Relaxed structures from a DFT study of W on Dy's site in Dy2O3 (Ia-3)

They can include metastable forms and reference structures, such as a clean host or a free molecule. Learned potentials proposed many of the starting structures, and made any amorphous part.

A periodic cell (Dy63O96W, charge -1, atomic moments summing to 2 μB), relaxed in r2SCAN:
160
Lattice="-10.5989 -10.5989 0 -10.5989 0 -10.5989 0 -10.5989 -10.5989" pbc="T T T"
W -21.063 -21.063 -21.063
O -11.994 -11.906 -20.192
O -14.844 -14.388 -19.833
O -17.286 -16.953 -19.689
Dy -13.592 -15.89 -18.556
Dy -12.883 -10.614 -18.578
Dy -10.517 -8.052 -18.295
Dy -15.9 -13.249 -18.208
O -17.274 -14.845 -17.391
O -14.525 -11.649 -17.404
O -16.953 -19.689 -17.286
O -14.845 -17.391 -17.274
O -11.647 -12.107 -17.269
O -9.216 -9.596 -17.3
O -19.689 -17.286 -16.952
O -12.078 -9.242 -16.971
O -14.408 -14.53 -16.944
Dy -13.249 -18.209 -15.899
Dy -15.907 -15.908 -15.907
Dy -18.556 -13.592 -15.89
Dy -13.252 -12.912 -15.906
Dy -10.606 -10.606 -15.885
Dy -7.952 -8.302 -15.894
O -12.097 -14.534 -14.86
O -14.393 -9.229 -14.866
O -14.387 -19.833 -14.844
O -17.391 -17.275 -14.845
O -9.108 -11.98 -14.837
O -11.649 -17.405 -14.525
O -16.944 -14.408 -14.529
O -14.86 -12.097 -14.534
O -9.558 -9.11 -14.5
O -11.64 -6.798 -14.53
O -14.529 -16.945 -14.408
O -9.229 -14.866 -14.392
O -19.833 -14.845 -14.387
O -11.98 -11.661 -14.394
O -6.669 -9.558 -14.399
Dy -15.889 -18.556 -13.592
Dy -10.601 -13.257 -13.591
Dy -12.911 -15.906 -13.251
Dy -13.591 -10.601 -13.257
Dy -12.905 -5.296 -13.25
Dy -18.208 -15.9 -13.249
Dy -8.293 -10.603 -13.246
Dy -2.949 -10.601 -13.216
Dy -10.614 -18.578 -12.883
Dy -15.905 -13.252 -12.911
Dy -5.296 -13.251 -12.904
Dy -10.599 -7.949 -12.903
O -9.242 -16.971 -12.078
O -14.534 -14.86 -12.097
O -17.269 -11.648 -12.108
O -6.671 -11.645 -12.094
O -11.968 -9.558 -12.098
O -9.226 -6.347 -12.091
O -11.905 -20.192 -11.994
O -11.661 -14.395 -11.98
O -9.557 -12.098 -11.968
O -14.836 -9.108 -11.98
O -4.239 -9.11 -11.976
O -6.341 -6.803 -11.968
O -11.637 -3.805 -11.964
O -20.192 -11.994 -11.905
O -14.394 -11.981 -11.661
O -12.107 -17.27 -11.648
O -17.404 -14.525 -11.649
O -6.798 -14.531 -11.639
O -3.805 -11.964 -11.637
O -9.1 -9.228 -11.635
O -12.094 -6.671 -11.645
Dy -10.606 -15.886 -10.606
Dy -13.257 -13.591 -10.6
Dy -18.578 -12.884 -10.614
Dy -7.949 -12.904 -10.599
Dy -15.885 -10.607 -10.606
Dy -10.599 -10.6 -10.599
Dy -5.3 -10.594 -10.6
Dy -13.246 -8.294 -10.603
Dy -2.64 -8.307 -10.597
Dy -7.949 -7.605 -10.595
Dy -10.6 -5.3 -10.594
Dy -5.303 -5.296 -10.594
Dy -13.216 -2.95 -10.6
Dy -8.053 -18.296 -10.517
O -9.11 -14.501 -9.558
O -12.098 -11.968 -9.557
O -17.299 -9.216 -9.596
O -6.797 -9.224 -9.556
O -14.398 -6.669 -9.558
O -3.805 -6.67 -9.552
O -9.098 -3.941 -9.561
O -1.099 -9.132 -9.255
O -9.596 -17.3 -9.216
O -14.866 -14.393 -9.229
O -16.971 -12.079 -9.242
O -6.346 -12.091 -9.226
O -11.635 -9.101 -9.228
O -9.556 -6.797 -9.224
O -11.98 -14.837 -9.108
O -9.228 -11.636 -9.101
O -14.5 -9.559 -9.11
O -3.94 -9.562 -9.097
O -6.674 -6.344 -9.1
O -11.976 -4.24 -9.11
O -9.255 -1.1 -9.132
Dy -10.602 -13.247 -8.293
Dy -15.894 -7.952 -8.302
Dy -5.294 -7.946 -8.292
Dy -10.597 -2.64 -8.307
Dy -18.295 -10.517 -8.052
Dy -8.301 -15.895 -7.952
Dy -12.903 -10.599 -7.949
Dy -7.604 -10.595 -7.949
Dy -8.292 -5.295 -7.946
Dy -2.983 -5.302 -7.947
Dy -10.595 -7.949 -7.604
Dy -5.328 -2.623 -7.616
O -14.53 -11.64 -6.798
O -9.224 -9.557 -6.797
O -1.357 -6.361 -6.821
O -11.968 -6.341 -6.803
O -6.671 -4.25 -6.795
O -9.558 -14.399 -6.668
O -11.645 -12.094 -6.671
O -6.343 -9.1 -6.674
O -4.25 -6.796 -6.671
O -9.552 -3.805 -6.669
O -6.821 -1.358 -6.361
O -6.802 -11.969 -6.341
O -12.091 -9.227 -6.346
O -9.1 -6.674 -6.343
O -3.808 -3.921 -6.346
Dy -13.251 -12.905 -5.296
Dy -10.594 -10.6 -5.3
Dy -5.295 -10.595 -5.303
Dy -7.946 -8.292 -5.294
Dy -2.623 -7.616 -5.328
Dy -10.595 -5.303 -5.295
Dy -5.296 -5.297 -5.296
Dy -0.002 -5.317 -5.318
Dy -7.947 -2.983 -5.301
Dy -5.318 -0.003 -5.317
O -9.11 -11.976 -4.239
O -6.795 -6.672 -4.25
O -1.489 -3.917 -4.245
O -9.562 -9.098 -3.94
O -6.345 -3.808 -3.92
O -4.245 -1.489 -3.917
O -11.964 -11.638 -3.805
O -6.669 -9.552 -3.805
O -3.92 -6.346 -3.808
Dy -5.301 -7.947 -2.982
Dy -10.601 -13.216 -2.949
Dy -8.307 -10.597 -2.64
Dy -7.616 -5.328 -2.623
O -3.917 -4.245 -1.489
O -6.361 -6.822 -1.357
O -9.132 -9.255 -1.1
Dy -5.317 -5.319 -0.003

A periodic cell (Dy63O96W, atomic moments summing to 2.8 μB), relaxed in r2SCAN:
160
Lattice="-10.5989 -10.5989 0 -10.5989 0 -10.5989 0 -10.5989 -10.5989" pbc="T T T"
O -12.028 -11.928 -20.207
O -14.844 -14.388 -19.832
O -17.277 -16.948 -19.704
Dy -13.587 -15.889 -18.552
Dy -12.877 -10.612 -18.572
Dy -15.9 -13.247 -18.207
Dy -10.586 -7.969 -18.231
O -17.273 -14.851 -17.392
O -14.52 -11.643 -17.404
O -9.228 -9.557 -17.386
O -16.948 -19.705 -17.277
O -14.851 -17.392 -17.273
O -11.64 -12.098 -17.286
O -12.094 -9.229 -16.969
O -19.705 -17.278 -16.948
O -14.404 -14.525 -16.945
Dy -13.247 -18.207 -15.899
Dy -15.9 -15.9 -15.9
Dy -18.552 -13.587 -15.889
Dy -13.249 -12.905 -15.906
Dy -10.601 -10.599 -15.9
Dy -7.947 -8.292 -15.898
O -17.392 -17.273 -14.851
O -12.099 -14.528 -14.855
O -9.106 -11.971 -14.853
O -14.399 -9.228 -14.855
O -14.389 -19.832 -14.844
O -11.644 -17.404 -14.52
O -16.945 -14.404 -14.525
O -14.855 -12.099 -14.529
O -9.555 -9.105 -14.525
O -11.644 -6.797 -14.529
O -14.525 -16.945 -14.405
O -9.228 -14.856 -14.399
O -19.832 -14.844 -14.388
O -11.974 -11.644 -14.408
O -6.669 -9.554 -14.4
Dy -15.889 -18.552 -13.588
Dy -10.601 -13.249 -13.593
Dy -12.905 -5.299 -13.25
Dy -18.207 -15.9 -13.247
Dy -12.905 -15.906 -13.249
Dy -13.593 -10.602 -13.249
Dy -8.293 -10.599 -13.248
Dy -2.967 -10.612 -13.229
Dy -10.612 -18.571 -12.877
Dy -5.299 -13.25 -12.905
Dy -15.905 -13.249 -12.905
Dy -10.599 -7.95 -12.905
O -9.229 -16.969 -12.094
O -14.529 -14.855 -12.099
O -17.286 -11.64 -12.099
O -6.672 -11.642 -12.093
O -11.972 -9.556 -12.096
O -9.227 -6.345 -12.092
O -11.928 -20.206 -12.029
O -11.644 -14.408 -11.974
O -9.557 -12.096 -11.972
O -14.853 -9.106 -11.971
O -4.229 -9.104 -11.969
O -6.342 -6.798 -11.97
O -11.641 -3.812 -11.97
O -20.207 -12.029 -11.928
O -12.098 -17.286 -11.64
O -17.404 -14.52 -11.643
O -6.797 -14.529 -11.643
O -14.408 -11.974 -11.644
O -3.812 -11.97 -11.641
O -9.101 -9.226 -11.641
O -12.093 -6.672 -11.643
Dy -7.969 -18.231 -10.586
Dy -10.599 -15.9 -10.601
Dy -13.249 -13.593 -10.601
Dy -18.571 -12.877 -10.611
Dy -7.95 -12.905 -10.598
Dy -15.9 -10.601 -10.599
Dy -10.599 -10.599 -10.599
Dy -5.298 -10.597 -10.598
Dy -13.248 -8.293 -10.599
Dy -2.626 -8.321 -10.586
Dy -7.949 -7.604 -10.597
Dy -10.598 -5.298 -10.597
Dy -5.299 -5.299 -10.599
Dy -13.229 -2.967 -10.611
O -9.104 -14.525 -9.555
O -12.096 -11.972 -9.556
O -17.386 -9.227 -9.557
O -6.79 -9.223 -9.553
O -14.4 -6.669 -9.554
O -3.793 -6.678 -9.554
O -9.099 -3.912 -9.557
O -0.991 -9.169 -9.27
O -9.557 -17.386 -9.228
O -14.856 -14.399 -9.228
O -16.969 -12.094 -9.229
O -6.345 -12.092 -9.227
O -11.641 -9.101 -9.226
O -9.553 -6.79 -9.223
O -9.27 -0.991 -9.169
O -11.971 -14.853 -9.106
O -9.226 -11.641 -9.102
O -14.526 -9.555 -9.104
O -3.912 -9.557 -9.099
O -6.669 -6.343 -9.099
O -11.969 -4.229 -9.104
Dy -10.599 -13.248 -8.292
Dy -15.899 -7.947 -8.292
Dy -5.292 -7.949 -8.292
Dy -10.586 -2.626 -8.32
Dy -18.231 -10.586 -7.969
Dy -12.905 -10.598 -7.95
Dy -2.99 -5.298 -7.95
Dy -8.292 -15.899 -7.947
Dy -7.604 -10.596 -7.948
Dy -8.292 -5.292 -7.949
Dy -10.596 -7.948 -7.604
Dy -5.309 -2.646 -7.61
O -14.529 -11.644 -6.797
O -9.223 -9.553 -6.79
O -1.365 -6.353 -6.809
O -11.969 -6.342 -6.798
O -6.672 -4.252 -6.793
O -9.554 -14.4 -6.668
O -11.642 -12.093 -6.672
O -6.343 -9.099 -6.669
O -4.252 -6.793 -6.672
O -9.554 -3.794 -6.678
O -6.809 -1.366 -6.354
O -6.798 -11.97 -6.342
O -12.092 -9.227 -6.345
O -9.099 -6.669 -6.343
O -3.806 -3.925 -6.346
Dy -13.25 -12.905 -5.3
Dy -10.597 -10.598 -5.298
Dy -5.299 -10.599 -5.299
Dy -7.949 -8.292 -5.292
Dy -2.646 -7.61 -5.308
Dy -10.599 -5.299 -5.299
Dy -5.298 -5.298 -5.298
Dy 0 -5.299 -5.299
Dy -7.95 -2.991 -5.298
Dy -5.299 0 -5.299
O -6.793 -6.672 -4.252
O -9.104 -11.969 -4.229
O -1.493 -3.92 -4.249
O -9.557 -9.099 -3.912
O -6.346 -3.805 -3.924
O -4.249 -1.493 -3.92
O -11.97 -11.641 -3.812
O -6.678 -9.554 -3.793
O -3.924 -6.346 -3.805
Dy -10.612 -13.229 -2.967
Dy -5.298 -7.951 -2.99
Dy -8.321 -10.586 -2.626
Dy -7.61 -5.308 -2.646
O -3.92 -4.249 -1.493
O -6.353 -6.809 -1.365
O -9.169 -9.269 -0.991
Dy -5.299 -5.299 0
W 0 0 0

A periodic cell (Dy63O96W, charge +2, atomic moments summing to 1 μB), relaxed in r2SCAN:
160
Lattice="-10.5989 -10.5989 0 -10.5989 0 -10.5989 0 -10.5989 -10.5989" pbc="T T T"
O -11.93 -11.854 -20.343
O -14.843 -14.387 -19.836
O -17.287 -16.952 -19.709
Dy -13.589 -15.888 -18.548
Dy -12.892 -10.62 -18.541
Dy -15.907 -13.251 -18.208
Dy -10.557 -7.945 -18.204
O -17.278 -14.851 -17.392
O -14.513 -11.639 -17.413
O -9.228 -9.568 -17.391
O -16.953 -19.71 -17.287
O -14.852 -17.393 -17.278
O -11.649 -12.096 -17.322
O -19.709 -17.287 -16.952
O -14.41 -14.525 -16.95
O -12.104 -9.229 -17.02
Dy -13.251 -18.209 -15.907
Dy -15.901 -15.901 -15.901
Dy -18.547 -13.589 -15.888
Dy -13.254 -12.916 -15.903
Dy -10.6 -10.603 -15.89
Dy -7.943 -8.294 -15.885
O -17.392 -17.279 -14.851
O -12.104 -14.536 -14.855
O -9.115 -11.97 -14.86
O -14.396 -9.23 -14.858
O -14.387 -19.837 -14.843
O -11.639 -17.414 -14.513
O -16.95 -14.41 -14.525
O -14.856 -12.102 -14.535
O -9.563 -9.107 -14.532
O -11.643 -6.797 -14.531
O -14.525 -16.951 -14.41
O -9.231 -14.859 -14.396
O -19.836 -14.843 -14.386
O -11.976 -11.648 -14.421
O -6.667 -9.554 -14.4
Dy -15.887 -18.548 -13.588
Dy -10.603 -13.252 -13.59
Dy -18.208 -15.907 -13.251
Dy -12.916 -15.903 -13.253
Dy -13.591 -10.603 -13.252
Dy -2.994 -10.641 -13.253
Dy -12.904 -5.312 -13.254
Dy -8.295 -10.6 -13.246
Dy -10.619 -18.541 -12.892
Dy -15.902 -13.254 -12.916
Dy -5.313 -13.255 -12.903
Dy -10.598 -7.951 -12.903
O -9.23 -17.021 -12.105
O -14.536 -14.857 -12.102
O -17.321 -11.649 -12.097
O -6.666 -11.635 -12.09
O -11.973 -9.554 -12.098
O -9.228 -6.338 -12.083
O -11.648 -14.422 -11.976
O -9.555 -12.098 -11.973
O -14.86 -9.115 -11.97
O -4.176 -9.093 -11.968
O -6.339 -6.801 -11.967
O -11.631 -3.806 -11.969
O -11.85 -20.349 -11.926
O -20.343 -11.929 -11.854
O -12.096 -17.324 -11.649
O -17.414 -14.513 -11.638
O -6.798 -14.531 -11.643
O -14.421 -11.976 -11.648
O -3.807 -11.97 -11.63
O -9.1 -9.224 -11.643
O -12.09 -6.665 -11.635
Dy -7.945 -18.205 -10.558
Dy -10.603 -15.89 -10.599
Dy -5.301 -15.898 -10.598
Dy -13.251 -13.591 -10.602
Dy -18.541 -12.892 -10.622
Dy -7.952 -12.903 -10.597
Dy -15.89 -10.6 -10.603
Dy -10.6 -10.599 -10.598
Dy -5.308 -10.598 -10.594
Dy -13.247 -8.294 -10.6
Dy -2.656 -8.306 -10.576
Dy -7.946 -7.607 -10.595
Dy -10.595 -5.307 -10.599
Dy -5.299 -5.3 -10.598
Dy -13.253 -2.993 -10.64
O -9.108 -14.532 -9.562
O -12.098 -11.973 -9.554
O -17.391 -9.228 -9.567
O -14.401 -6.666 -9.555
O -3.784 -6.685 -9.559
O -6.776 -9.222 -9.549
O -9.102 -3.874 -9.548
O -0.854 -9.269 -9.344
O -9.348 -0.848 -9.272
O -9.567 -17.391 -9.228
O -14.859 -14.397 -9.23
O -17.022 -12.104 -9.23
O -6.338 -12.083 -9.228
O -11.644 -9.099 -9.224
O -9.55 -6.775 -9.222
O -11.97 -14.86 -9.115
O -9.225 -11.643 -9.1
O -14.532 -9.563 -9.108
O -3.876 -9.548 -9.101
O -6.662 -6.341 -9.094
O -11.968 -4.178 -9.093
Dy -10.6 -13.247 -8.294
Dy -15.886 -7.943 -8.295
Dy -5.296 -7.944 -8.281
Dy -10.579 -2.657 -8.306
Dy -12.904 -10.597 -7.951
Dy -8.294 -15.886 -7.943
Dy -18.204 -10.556 -7.945
Dy -7.607 -10.595 -7.946
Dy -8.282 -5.295 -7.944
Dy -2.989 -5.291 -7.946
Dy -10.595 -7.946 -7.607
Dy -5.311 -2.65 -7.609
O -14.532 -11.643 -6.797
O -9.222 -9.549 -6.776
O -1.361 -6.354 -6.811
O -11.968 -6.339 -6.801
O -6.673 -4.247 -6.787
O -9.554 -14.4 -6.666
O -11.635 -12.09 -6.665
O -6.342 -9.095 -6.662
O -4.247 -6.787 -6.673
O -9.56 -3.784 -6.684
O -6.811 -1.362 -6.355
O -6.801 -11.967 -6.339
O -12.083 -9.228 -6.338
O -9.095 -6.662 -6.341
O -3.805 -3.919 -6.346
Dy -13.255 -12.903 -5.313
Dy -10.598 -10.595 -5.308
Dy -5.299 -10.598 -5.299
Dy -7.944 -8.281 -5.295
Dy -2.649 -7.609 -5.31
Dy -10.6 -5.299 -5.299
Dy -5.297 -5.296 -5.297
Dy 0 -5.298 -5.299
Dy -7.947 -2.989 -5.291
Dy -5.3 -0.001 -5.298
O -9.093 -11.968 -4.178
O -6.788 -6.672 -4.247
O -1.488 -3.91 -4.245
O -9.549 -9.101 -3.876
O -6.346 -3.805 -3.919
O -4.245 -1.489 -3.91
O -11.969 -11.63 -3.806
O -6.684 -9.558 -3.784
O -3.919 -6.346 -3.806
Dy -10.64 -13.252 -2.993
Dy -5.291 -7.946 -2.989
Dy -8.306 -10.577 -2.657
Dy -7.609 -5.309 -2.65
O -3.911 -4.245 -1.488
O -6.355 -6.81 -1.361
O -9.268 -9.344 -0.855
W 0 0 0

A periodic cell (Dy31O48W, charge +3), relaxed in HSE06:
80
Lattice="0 0 -10.5989 0 10.5989 0 10.5989 0 0" pbc="T T T"
Dy 7.933 2.293 -10.575
Dy 2.67 3.007 -10.54
O 9.302 9.375 -9.854
O 3.831 1.378 -9.566
O 6.829 3.916 -9.568
O 1.492 6.737 -9.563
O 9.851 1.295 -9.378
O 1.222 9.851 -9.306
O 1.035 3.832 -9.223
O 6.348 6.819 -9.248
O 4.16 9.101 -9.238
O 6.736 1.038 -9.108
O 3.922 4.25 -9.098
O 9.234 6.437 -9.104
Dy 5.324 2.663 -8.284
Dy 0.024 7.934 -8.307
Dy 3.006 0.061 -7.93
Dy 2.316 5.325 -7.938
Dy 7.615 5.324 -7.946
Dy 8.304 10.572 -7.937
Dy 0.06 2.671 -7.594
Dy 5.274 7.944 -7.618
O 1.378 1.036 -6.769
O 9.245 4.249 -6.822
O 3.915 6.356 -6.786
O 6.682 9.566 -6.832
O 4.249 1.503 -6.678
O 6.356 3.815 -6.685
O 1.032 6.83 -6.685
O 9.559 9.106 -6.74
O 9.1 1.363 -6.44
O 1.502 3.923 -6.351
O 6.782 6.683 -6.359
O 3.778 9.245 -6.352
Dy 5.298 -0.001 -5.302
Dy 10.598 0 -5.302
Dy 2.661 2.317 -5.276
Dy 7.942 2.983 -5.326
Dy 5.298 5.299 -5.302
Dy 10.597 5.299 -5.303
Dy 2.654 7.616 -5.277
Dy 7.935 8.281 -5.328
O 6.818 1.352 -4.252
O 9.095 6.675 -4.252
O 3.814 3.915 -4.245
O 1.496 9.235 -4.164
O 1.037 1.493 -3.863
O 9.565 3.769 -3.919
O 4.241 6.783 -3.918
O 6.348 9.096 -3.926
O 3.915 1.033 -3.772
O 6.682 4.242 -3.818
O 1.351 6.349 -3.783
O 9.219 9.563 -3.835
Dy 5.323 2.655 -2.985
Dy 10.537 7.927 -3.01
Dy 2.293 0.025 -2.668
Dy 2.982 5.275 -2.658
Dy 8.28 5.273 -2.665
Dy 7.59 10.538 -2.673
Dy 10.571 2.665 -2.296
Dy 5.272 7.936 -2.32
O 1.362 4.161 -1.501
O 6.674 6.349 -1.505
O 3.86 9.561 -1.495
O 6.436 1.498 -1.366
O 4.248 3.779 -1.355
O 9.562 6.766 -1.381
O 9.375 0.746 -1.298
O 0.746 9.303 -1.225
O 9.104 3.861 -1.041
O 3.768 6.682 -1.036
O 6.766 9.22 -1.038
O 1.294 1.222 -0.75
Dy 7.926 7.592 -0.063
Dy 5.299 -0.001 -0.003
W 10.597 0 -0.002
Dy -0.001 5.299 -0.003
Dy 5.298 5.299 -0.002
Dy 2.664 8.304 -0.029

A periodic cell (Dy31O48W, charge +2, net moment 1 μB), relaxed in HSE06:
80
Lattice="0 0 -10.5989 0 10.5989 0 10.5989 0 0" pbc="T T T"
Dy 7.948 2.286 -10.574
Dy 2.647 2.993 -10.555
O 9.268 9.355 -9.76
O 3.821 1.378 -9.567
O 6.821 3.921 -9.562
O 1.494 6.723 -9.562
O 9.755 1.328 -9.354
O 1.237 9.772 -9.281
O 1.03 3.828 -9.227
O 6.348 6.824 -9.245
O 4.173 9.104 -9.236
O 6.713 1.041 -9.102
O 3.917 4.251 -9.103
O 9.231 6.421 -9.102
Dy 5.313 2.663 -8.288
Dy 0.018 7.954 -8.318
Dy 8.311 10.575 -7.953
Dy 2.987 0.05 -7.948
Dy 2.308 5.319 -7.941
Dy 7.61 5.322 -7.948
Dy 0.043 2.654 -7.611
Dy 5.275 7.95 -7.616
O 1.371 1.036 -6.777
O 9.239 4.249 -6.823
O 3.915 6.356 -6.79
O 6.676 9.563 -6.826
O 4.244 1.5 -6.681
O 6.349 3.813 -6.681
O 1.034 6.828 -6.682
O 9.557 9.104 -6.719
O 9.098 1.367 -6.421
O 1.494 3.923 -6.353
O 6.784 6.682 -6.354
O 3.774 9.246 -6.355
Dy 5.295 0.003 -5.301
Dy 10.595 0.003 -5.301
Dy 2.656 2.316 -5.285
Dy 7.944 2.988 -5.321
Dy 5.295 5.302 -5.301
Dy 10.595 5.303 -5.302
Dy 2.648 7.617 -5.28
Dy 7.936 8.289 -5.319
O 6.818 1.358 -4.248
O 3.806 3.922 -4.248
O 9.097 6.682 -4.249
O 1.494 9.237 -4.183
O 1.035 1.501 -3.883
O 9.558 3.777 -3.921
O 4.243 6.791 -3.921
O 6.348 9.104 -3.921
O 3.915 1.042 -3.776
O 6.676 4.249 -3.813
O 1.352 6.355 -3.78
O 9.22 9.568 -3.825
Dy 5.317 2.655 -2.987
Dy 10.551 7.95 -2.991
Dy 2.982 5.283 -2.654
Dy 8.283 5.284 -2.661
Dy 7.604 10.555 -2.654
Dy 2.28 0.027 -2.649
Dy 10.571 2.65 -2.285
Dy 5.278 7.942 -2.315
O 1.361 4.183 -1.501
O 6.675 6.354 -1.5
O 3.879 9.564 -1.5
O 6.417 1.501 -1.366
O 4.243 3.78 -1.357
O 9.56 6.777 -1.377
O 9.354 0.833 -1.322
O 0.837 9.277 -1.249
O 9.098 3.882 -1.04
O 3.771 6.683 -1.04
O 6.771 9.226 -1.036
O 1.323 1.25 -0.842
Dy 5.296 0.002 -0.002
W 10.595 0.003 -0.001
Dy 5.296 5.302 -0.002
Dy 10.596 5.303 -0.002
Dy 7.944 7.612 -0.046
Dy 2.643 8.318 -0.031

A periodic cell (Dy31O48W, charge +1, net moment 2 μB), relaxed in HSE06:
80
Lattice="0 0 -10.5989 0 10.5989 0 10.5989 0 0" pbc="T T T"
Dy 7.959 2.283 -10.57
Dy 2.638 2.98 -10.565
O 9.227 9.343 -9.726
O 3.819 1.375 -9.564
O 6.814 3.927 -9.554
O 1.499 6.705 -9.563
O 9.66 1.396 -9.304
O 1.285 9.716 -9.263
O 1.036 3.825 -9.226
O 6.353 6.821 -9.244
O 4.198 9.104 -9.236
O 6.692 1.04 -9.097
O 3.919 4.249 -9.105
O 9.235 6.409 -9.103
Dy 5.308 2.658 -8.287
Dy 0.025 7.975 -8.336
Dy 2.979 0.035 -7.962
Dy 7.614 5.319 -7.951
Dy 8.323 10.591 -7.968
Dy 2.308 5.311 -7.946
Dy 0.023 2.637 -7.627
Dy 5.284 7.954 -7.618
O 1.371 1.037 -6.78
O 9.238 4.247 -6.819
O 3.921 6.35 -6.796
O 6.676 9.559 -6.821
O 4.245 1.498 -6.678
O 6.351 3.808 -6.677
O 1.036 6.824 -6.688
O 9.563 9.103 -6.717
O 9.1 1.366 -6.388
O 1.496 3.923 -6.35
O 6.79 6.678 -6.353
O 3.778 9.24 -6.358
Dy 5.298 -0.001 -5.301
Dy 10.597 0.001 -5.301
Dy 2.651 2.307 -5.286
Dy 7.95 2.985 -5.313
Dy 5.298 5.298 -5.303
Dy 10.597 5.3 -5.302
Dy 2.647 7.612 -5.289
Dy 7.946 8.291 -5.32
O 9.099 6.676 -4.253
O 6.817 1.357 -4.247
O 3.806 3.92 -4.25
O 1.496 9.232 -4.217
O 1.035 1.496 -3.886
O 9.561 3.775 -3.917
O 4.246 6.789 -3.927
O 6.353 9.099 -3.926
O 3.92 1.04 -3.781
O 6.675 4.249 -3.809
O 1.358 6.35 -3.786
O 9.225 9.56 -3.823
Dy 5.315 2.645 -2.986
Dy 10.575 7.961 -2.976
Dy 2.982 5.282 -2.652
Dy 8.289 5.285 -2.658
Dy 2.273 0.005 -2.636
Dy 7.618 10.565 -2.643
Dy 10.569 2.623 -2.268
Dy 5.287 7.941 -2.316
O 1.361 4.187 -1.502
O 6.678 6.35 -1.5
O 3.905 9.56 -1.506
O 6.396 1.493 -1.368
O 4.243 3.777 -1.36
O 9.559 6.774 -1.377
O 9.311 0.882 -1.341
O 0.936 9.203 -1.3
O 9.098 3.894 -1.039
O 3.783 6.671 -1.049
O 6.778 9.223 -1.041
O 1.369 1.255 -0.877
W -0.001 0 -0.002
Dy 0 5.3 -0.003
Dy 5.298 5.299 -0.003
Dy 7.958 7.619 -0.037
Dy 2.637 8.314 -0.036
Dy 5.299 10.598 -0.002

A periodic cell (Dy31O48W, net moment 3 μB), relaxed in HSE06:
80
Lattice="0 0 -10.5989 0 10.5989 0 10.5989 0 0" pbc="T T T"
Dy 7.978 2.274 -10.585
Dy 2.63 2.969 -10.59
O 3.815 1.374 -9.556
O 6.809 3.923 -9.56
O 1.498 6.687 -9.564
O 9.174 9.277 -9.628
O 9.625 1.423 -9.28
O 1.043 3.816 -9.227
O 6.349 6.813 -9.239
O 4.226 9.105 -9.236
O 1.32 9.626 -9.178
O 6.686 1.036 -9.102
O 3.923 4.248 -9.102
O 9.232 6.371 -9.107
Dy 5.31 2.651 -8.293
Dy 0.014 7.978 -8.327
Dy 2.967 0.011 -7.969
Dy 2.307 5.31 -7.951
Dy 7.614 5.307 -7.96
Dy 8.324 10.584 -7.981
Dy 0.009 2.631 -7.633
Dy 5.288 7.956 -7.618
O 1.372 1.045 -6.786
O 9.235 4.249 -6.814
O 3.925 6.349 -6.796
O 6.674 9.556 -6.814
O 4.248 1.499 -6.677
O 6.349 3.805 -6.674
O 1.041 6.81 -6.678
O 9.56 9.099 -6.689
O 9.103 1.365 -6.373
O 1.498 3.924 -6.353
O 6.793 6.672 -6.353
O 3.785 9.236 -6.353
Dy -0.001 -0.001 -5.302
Dy 5.298 0 -5.302
Dy 2.65 2.308 -5.291
Dy 7.955 2.983 -5.311
Dy 5.299 5.299 -5.301
Dy 10.598 5.299 -5.301
Dy 2.641 7.615 -5.294
Dy 7.946 8.29 -5.312
O 6.811 1.362 -4.25
O 3.804 3.926 -4.251
O 9.099 6.674 -4.251
O 1.493 9.233 -4.23
O 1.036 1.499 -3.914
O 9.555 3.788 -3.925
O 4.247 6.793 -3.929
O 6.348 9.099 -3.927
O 3.922 1.042 -3.791
O 6.671 4.248 -3.807
O 1.362 6.35 -3.789
O 9.224 9.554 -3.819
Dy 5.307 2.642 -2.986
Dy 10.587 7.967 -2.971
Dy 8.289 5.289 -2.654
Dy 2.273 0.015 -2.623
Dy 2.983 5.29 -2.644
Dy 7.629 10.586 -2.634
Dy 10.584 2.62 -2.276
Dy 5.287 7.947 -2.311
O 1.364 4.228 -1.497
O 6.673 6.35 -1.501
O 3.911 9.561 -1.502
O 9.276 0.973 -1.426
O 6.371 1.494 -1.368
O 4.247 3.786 -1.365
O 9.554 6.782 -1.376
O 0.972 9.175 -1.324
O 1.422 1.321 -0.975
O 9.098 3.912 -1.041
O 3.787 6.675 -1.044
O 6.781 9.225 -1.047
Dy 5.298 0 -0.003
W 10.598 -0.001 -0.003
Dy 5.298 5.299 -0.002
Dy 10.597 5.299 -0.002
Dy 7.967 7.63 -0.015
Dy 2.619 8.324 -0.018
